Relaxed structures: Cs3AgH4

In Cs3AgH4, every Cs atom was replaced by K, Rb or Tl. Each began in the structure of Cs3AgH4, and the atoms and the lattice relaxed within its symmetry.

Cs3AgH4 (Imm2), unstable to distortion according to a learned potential, relaxed in r2SCAN (VASP):
{"group": "Imm2", "cell": {"a": 6.488, "b": 9.127, "c": 6.869}, "sites": [["Ag", "2b", 0, 0.5, 0.0273], ["Cs", "2a", 0, 0, 0.0127], ["Cs", "4d", 0, 0.2412, 0.4812], ["H", "4c", 0.2244, 0.5, 0.1947], ["H", "4d", 0, 0.327, 0.8997]]}

Cs3AgH4 (Imm2), unstable to distortion according to a learned potential, relaxed in PBEsol (GPAW):
{"group": "Imm2", "cell": {"a": 6.374, "b": 8.966, "c": 6.76}, "sites": [["Ag", "2b", 0, 0.5, 0.0274], ["Cs", "2a", 0, 0, 0.0127], ["Cs", "4d", 0, 0.2411, 0.482], ["H", "4c", 0.2259, 0.5, 0.1938], ["H", "4d", 0, 0.3253, 0.8998]]}

Cs3AgH4 (Imm2), unstable to distortion according to a learned potential, relaxed in HSE06 (VASP):
{"group": "Imm2", "cell": {"a": 6.559, "b": 9.191, "c": 6.911}, "sites": [["Ag", "2b", 0, 0.5, 0.0306], ["Cs", "2a", 0, 0, 0.0064], ["Cs", "4d", 0, 0.2396, 0.4831], ["H", "4c", 0.2261, 0.5, 0.1963], ["H", "4d", 0, 0.3265, 0.8977]]}

K3AgH4 (Imm2), unstable to distortion according to a learned potential, relaxed in PBEsol (GPAW):
{"group": "Imm2", "cell": {"a": 5.924, "b": 8.329, "c": 6.143}, "sites": [["Ag", "2b", 0, 0.5, 0.0215], ["H", "4c", 0.2381, 0.5, 0.2031], ["H", "4d", 0, 0.3113, 0.8916], ["K", "2a", 0, 0, 0.0149], ["K", "4d", 0, 0.2408, 0.4828]]}

Rb3AgH4 (Imm2), unstable to distortion according to a learned potential, relaxed in PBEsol (GPAW):
{"group": "Imm2", "cell": {"a": 6.156, "b": 8.644, "c": 6.427}, "sites": [["Ag", "2b", 0, 0.5, 0.0249], ["H", "4c", 0.2315, 0.5, 0.1992], ["H", "4d", 0, 0.3186, 0.895], ["Rb", "2a", 0, 0, 0.015], ["Rb", "4d", 0, 0.2403, 0.4815]]}

Rb3AgH4 (Imm2), unstable to distortion according to a learned potential, relaxed in HSE06 (VASP):
{"group": "Imm2", "cell": {"a": 6.304, "b": 8.805, "c": 6.547}, "sites": [["Ag", "2b", 0, 0.5, 0.0279], ["H", "4c", 0.2317, 0.5, 0.2017], ["H", "4d", 0, 0.3195, 0.8926], ["Rb", "2a", 0, 0, 0.0087], ["Rb", "4d", 0, 0.2393, 0.4831]]}

Tl3AgH4 (Imm2), relaxed in PBEsol (GPAW):
{"group": "Imm2", "cell": {"a": 5.486, "b": 7.519, "c": 6.39}, "sites": [["Ag", "2b", 0, 0.5, 0.0337], ["H", "4c", 0.2419, 0, 0.7134], ["H", "4d", 0, 0.3124, 0.8596], ["Tl", "2a", 0, 0, 0.0015], ["Tl", "4d", 0, 0.2353, 0.5051]]}

Tl3AgH4 (Imm2), held on the lattice of Cs3AgH4, relaxed in r2SCAN (VASP):
{"group": "Imm2", "cell": {"a": 6.488, "b": 9.127, "c": 6.87}, "sites": [["Ag", "2b", 0, 0.5, 0.0189], ["H", "4c", 0.2358, 0, 0.6727], ["H", "4d", 0, 0.322, 0.8902], ["Tl", "2a", 0, 0, 0.9567], ["Tl", "4d", 0, 0.2169, 0.545]]}

Tl3AgH4 (Imm2), held on the lattice of Cs3AgH4, relaxed in PBEsol (GPAW):
{"group": "Imm2", "cell": {"a": 6.374, "b": 8.964, "c": 6.761}, "sites": [["Ag", "2b", 0, 0.5, 0.0236], ["H", "4c", 0.2394, 0, 0.6679], ["H", "4d", 0, 0.3208, 0.8929], ["Tl", "2a", 0, 0, 0.9595], ["Tl", "4d", 0, 0.2157, 0.5432]]}
